Trigonal Cd5HgS2Se4 from first principles

The starting structure is that of CdSe (P6_3mc), with 1/6 of the Cd replaced by Hg and 1/3 of the Se replaced by S in one ordered arrangement.

Method
We optimised the atoms and lattice with plane-wave PBE in VASP, keeping the symmetry. For comparison we relaxed it with the machine-learned potential PET-MAD-S 1.6.

Computing times, on virtual CPUs of a shared server
Method | k-points | One run
PBE (VASP) | 7×7×1 | not given
r2SCAN (GPAW) | 7×7×1 | 3.2 min on 8 CPUs
PET-MAD-S 1.6 | n/a | under 1 s on 1 CPU
One run is the wall time to compute the 12-atom cell from scratch, at fixed geometry with those k-points, plus any analysis of its bands, orbitals and charges, which differs between methods.

The formation energy's elemental references include the S8 molecule.

Properties
Formation energy (eV/atom): PBE gives −0.537, PET-MAD-S 1.6 gives −0.684
Bulk modulus (GPa): PBE gives 47, PET-MAD-S 1.6 gives 51
Shear modulus (GPa): PBE gives 15, PET-MAD-S 1.6 gives 16

Stability
At 0 K, PBE finds no imaginary vibration at the zone centre.

Structure
Trigonal, P3m1 (No. 156), with a = 4.332 Å, c = 21.212 Å
S 1c (2/3, 1/3, 0.2893), 1c (2/3, 1/3, 0.9615)
Se 1b (1/3, 2/3, 0.1240), 1c (2/3, 1/3, 0.6255), 1b (1/3, 2/3, 0.4550), 1b (1/3, 2/3, 0.7961)
Cd 1c (2/3, 1/3, 0.1678), 1c (2/3, 1/3, 0.4987), 1b (1/3, 2/3, 0.6695), 1c (2/3, 1/3, 0.8401), 1b (1/3, 2/3, 0.9971)
Hg 1b (1/3, 2/3, 0.3271)

Hg has 3 S at 2.63 and 1 Se at 2.71 Å.